Relaxed structures: SrCa2LaIr

One point defect at a time was put into SrCa2LaIr: Ca vacancy (site 2 of 2); Ca-on-Sr antisite. The perfect cell has 30 atoms. Its lattice was held, and the atoms relaxed.

SrCa2LaIr (P4/mmm), relaxed in PBEsol:
{"group": "P4/mmm", "cell": {"a": 5.706, "c": 5.47}, "sites": [["Ca", "2e", 0, 0.5, 0.5], ["Ir", "1d", 0.5, 0.5, 0.5], ["La", "1c", 0.5, 0.5, 0], ["Sr", "1a", 0, 0, 0]]}

A neutral Ca vacancy (site 2 of 2) in SrCa2LaIr (P4/mmm), 30-atom cell, relaxed in r2SCAN:
{"group": "C2/m", "cell": {"a": 16.008, "b": 11.591, "c": 12.839, "beta": 110.92}, "sites": [["Ca", "2c", 0, 0, 0.5], ["Ca", "4e", 0.25, 0.25, 0], ["Ca", "4i", 0.1573, 0.5, 0.1587], ["Ca", "4i", 0.176, 0, 0.168], ["Ca", "8j", 0.0872, 0.2266, 0.3358], ["Ir", "4h", 0, 0.2733, 0.5], ["Ir", "8j", 0.165, 0.2506, 0.1652], ["La", "4g", 0, 0.2475, 0], ["La", "8j", 0.1694, 0.2298, 0.6612], ["Sr", "4i", 0.0379, 0.5, 0.6638], ["Sr", "4i", 0.085, 0, 0.8392], ["Sr", "4i", 0.2267, 0.5, 0.4977]]}

A neutral Ca vacancy (site 2 of 2) in SrCa2LaIr (P4/mmm), 30-atom cell, relaxed in PBEsol (doubtful: a reported test of magnetic order or of stability may not show what is said of it):
{"group": "C2/m", "cell": {"a": 15.809, "b": 11.412, "c": 12.655, "beta": 110.6}, "sites": [["Ca", "2c", 0, 0, 0.5], ["Ca", "4e", 0.25, 0.25, 0], ["Ca", "4i", 0.155, 0.5, 0.1572], ["Ca", "4i", 0.1775, 0, 0.1695], ["Ca", "8j", 0.0871, 0.2235, 0.3365], ["Ir", "4h", 0, 0.277, 0.5], ["Ir", "8j", 0.1655, 0.2507, 0.1663], ["La", "4g", 0, 0.2451, 0], ["La", "8j", 0.1692, 0.2261, 0.6612], ["Sr", "4i", 0.04, 0.5, 0.6674], ["Sr", "4i", 0.0865, 0, 0.8418], ["Sr", "4i", 0.2209, 0.5, 0.497]]}

A neutral Ca-on-Sr antisite in SrCa2LaIr (P4/mmm), 30-atom cell, relaxed in r2SCAN:
{"group": "C2/m", "cell": {"a": 16.008, "b": 11.591, "c": 12.839, "beta": 110.92}, "sites": [["Ca", "2a", 0, 0, 0], ["Ca", "4h", 0, 0.248, 0.5], ["Ca", "4i", 0.0831, 0.5, 0.3326], ["Ca", "4i", 0.0834, 0, 0.3302], ["Ca", "4i", 0.2484, 0, 0.0012], ["Ca", "8j", 0.1655, 0.2463, 0.1653], ["Ir", "4e", 0.25, 0.25, 0], ["Ir", "8j", 0.0835, 0.2504, 0.3337], ["La", "4f", 0.25, 0.25, 0.5], ["La", "8j", 0.0825, 0.2466, 0.8351], ["Sr", "2b", 0, 0.5, 0], ["Sr", "4i", 0.1641, 0.5, 0.6656], ["Sr", "4i", 0.1684, 0, 0.6676]]}

A neutral Ca-on-Sr antisite in SrCa2LaIr (P4/mmm), 30-atom cell, relaxed in PBEsol:
{"group": "C2/m", "cell": {"a": 15.809, "b": 11.412, "c": 12.655, "beta": 110.6}, "sites": [["Ca", "2a", 0, 0, 0], ["Ca", "4h", 0, 0.2481, 0.5], ["Ca", "4i", 0.0833, 0.5, 0.3327], ["Ca", "4i", 0.0837, 0, 0.3306], ["Ca", "4i", 0.2488, 0, 0.0013], ["Ca", "8j", 0.1658, 0.2465, 0.1657], ["Ir", "4e", 0.25, 0.25, 0], ["Ir", "8j", 0.0834, 0.2503, 0.3336], ["La", "4f", 0.25, 0.25, 0.5], ["La", "8j", 0.0824, 0.2465, 0.8353], ["Sr", "2b", 0, 0.5, 0], ["Sr", "4i", 0.1641, 0.5, 0.6658], ["Sr", "4i", 0.168, 0, 0.6676]]}
